Relaxed structures: Fe3Pt

Films of Fe3Pt with (111) faces were cut to different thicknesses. Each has the bulk's composition, and bare surfaces. The in-plane lattice was held at the bulk's, and all atoms relaxed.

The (111) surface of Fe3Pt (Pm-3m), 10.6 Å film, spin-polarized, relaxed in PBEsol (VASP):
20
Lattice="5.1854 0 0 -2.5927 4.4907 0 0 0 21.475" pbc="T T F"
Fe 1.319 0.761 6.5
Fe 3.867 0.761 6.5
Pt 0 2.994 6.485
Fe 2.593 2.968 6.5
Pt 0 0 8.607
Fe -1.294 2.246 8.629
Fe 1.294 2.246 8.629
Fe 0 4.489 8.629
Fe 0 1.497 10.737
Pt 2.593 1.497 10.737
Fe -1.296 3.742 10.737
Fe 1.296 3.742 10.737
Fe 1.295 0.747 12.846
Fe 3.891 0.747 12.846
Fe 2.593 2.996 12.846
Pt 0 2.994 12.868
Pt 0 0 14.99
Fe 2.593 0.026 14.975
Fe 1.319 2.232 14.975
Fe 3.867 2.232 14.975
